Relaxed structures: MgV2P2O10

One point defect at a time was put into MgV2P2O10: O vacancy (site 1 of 4); P interstitial. The perfect cell has 30 atoms. Its lattice was held, and the atoms relaxed.

MgV2P2O10 (C2/m), spin-polarized, relaxed in PBEsol:
{"group": "C2/m", "cell": {"a": 8.857, "b": 6.354, "c": 6.34, "beta": 101.03}, "sites": [["Mg", "2a", 0, 0, 0], ["O", "4i", 0.1001, 0.5, 0.8751], ["O", "4i", 0.1464, 0, 0.7894], ["O", "4i", 0.1529, 0.5, 0.5004], ["O", "8j", 0.1576, 0.1865, 0.1979], ["P", "4i", 0.2278, 0.5, 0.7354], ["V", "4i", 0.1719, 0.5, 0.2067]]}

A neutral O vacancy (site 1 of 4) in MgV2P2O10 (C2/m), 30-atom cell, spin-polarized, relaxed in PBEsol:
29
Lattice="0 -6.3538 0 3.2093 3.1769 6.226 -8.8573 0 -0.0087" pbc="T T T"
Mg -4.585 -3.177 0.217
O -0.955 -3.177 0.817
O -5.489 0 0.768
O -3.222 -4.352 1.11
O -3.222 -2.002 1.11
O -7.739 -5.165 1.17
O -7.739 -1.188 1.17
V -3.161 0 1.248
V -7.653 -3.177 1.312
O -1.547 0 1.311
O -6.028 -3.177 1.482
P -2.299 -3.177 1.595
P -6.818 0 1.597
O -2.033 -3.177 3.075
O 0.658 -3.177 3.134
O -6.518 0 3.065
O -3.655 0 3.112
P 1.065 -3.177 4.585
P -3.224 0 4.554
O -4.094 -3.177 4.913
V -2.472 -3.177 4.936
O 1.96 -1.973 5.008
O -2.295 -1.175 5.001
V 2.362 0 4.964
O -2.295 1.175 5.001
O 1.96 1.973 5.008
O -0.241 -3.177 5.447
O -4.52 0 5.447
Mg 3.172 -3.177 6.192

A neutral O vacancy (site 1 of 4) in MgV2P2O10 (C2/m), 30-atom cell, spin-polarized, relaxed in r2SCAN:
29
Lattice="0 -6.3671 0 3.1824 3.1835 6.2271 -8.8277 0 0.0143" pbc="T T T"
Mg -4.576 -3.184 0.243
O -0.958 -3.184 0.841
O -5.474 0 0.776
O -3.208 -4.355 1.118
O -3.208 -2.012 1.118
O -7.705 -5.182 1.174
O -7.705 -1.185 1.174
V -7.62 -3.184 1.341
V -3.15 0 1.261
O -1.538 0 1.333
O -5.999 -3.184 1.525
P -2.295 -3.184 1.605
P -6.794 0 1.609
O -2.051 -3.184 3.082
O 0.64 -3.184 3.141
O -6.486 0 3.06
O -3.632 0 3.136
P 1.038 -3.184 4.587
P -3.221 0 4.574
O -4.097 -3.184 4.914
V -2.486 -3.184 4.946
O 1.923 -1.991 5.012
O -2.297 -1.173 5.02
V 2.315 0 4.969
O -2.297 1.173 5.02
O 1.923 1.991 5.012
O -0.263 -3.184 5.445
O -4.5 0 5.462
Mg 3.135 -3.184 6.193

A neutral P interstitial in MgV2P2O10 (C2/m), 30-atom cell, spin-polarized, relaxed in PBEsol:
{"group": "C2", "cell": {"a": 14.009, "b": 6.354, "c": 8.857, "beta": 117.33}, "sites": [["Mg", "4c", 0.2386, 0.7578, 0.7335], ["O", "4c", 0.001, 0.7499, 0.8558], ["O", "4c", 0.0027, 0.2298, 0.3301], ["O", "4c", 0.0914, 0.767, 0.4903], ["O", "4c", 0.1469, 0.5621, 0.809], ["O", "4c", 0.1516, 0.9349, 0.8182], ["O", "4c", 0.1518, 0.2512, 0.0115], ["O", "4c", 0.162, 0.4334, 0.3299], ["O", "4c", 0.1688, 0.0596, 0.3292], ["O", "4c", 0.1808, 0.2414, 0.5945], ["O", "4c", 0.1894, 0.7437, 0.0937], ["P", "2b", 0, 0.6327, 0.5], ["P", "4c", 0.1172, 0.7488, 0.8974], ["P", "4c", 0.1231, 0.2404, 0.3974], ["V", "4c", 0.1452, 0.2445, 0.8247], ["V", "4c", 0.15, 0.7478, 0.3021]]}

A neutral P interstitial in MgV2P2O10 (C2/m), 30-atom cell, spin-polarized, relaxed in r2SCAN:
{"group": "C2", "cell": {"a": 13.986, "b": 6.367, "c": 8.828, "beta": 116.98}, "sites": [["Mg", "4c", 0.2398, 0.758, 0.7348], ["O", "4c", 0.0028, 0.7504, 0.8554], ["O", "4c", 0.0033, 0.2261, 0.3295], ["O", "4c", 0.092, 0.7697, 0.4952], ["O", "4c", 0.1487, 0.5628, 0.8116], ["O", "4c", 0.1488, 0.2509, 0.0108], ["O", "4c", 0.1534, 0.9341, 0.8206], ["O", "4c", 0.1614, 0.4318, 0.3309], ["O", "4c", 0.1699, 0.0609, 0.3311], ["O", "4c", 0.1792, 0.2411, 0.5934], ["O", "4c", 0.1901, 0.7436, 0.0928], ["P", "2b", 0, 0.6379, 0.5], ["P", "4c", 0.1183, 0.7486, 0.8981], ["P", "4c", 0.123, 0.2395, 0.3976], ["V", "4c", 0.1444, 0.2441, 0.8255], ["V", "4c", 0.1501, 0.748, 0.3006]]}
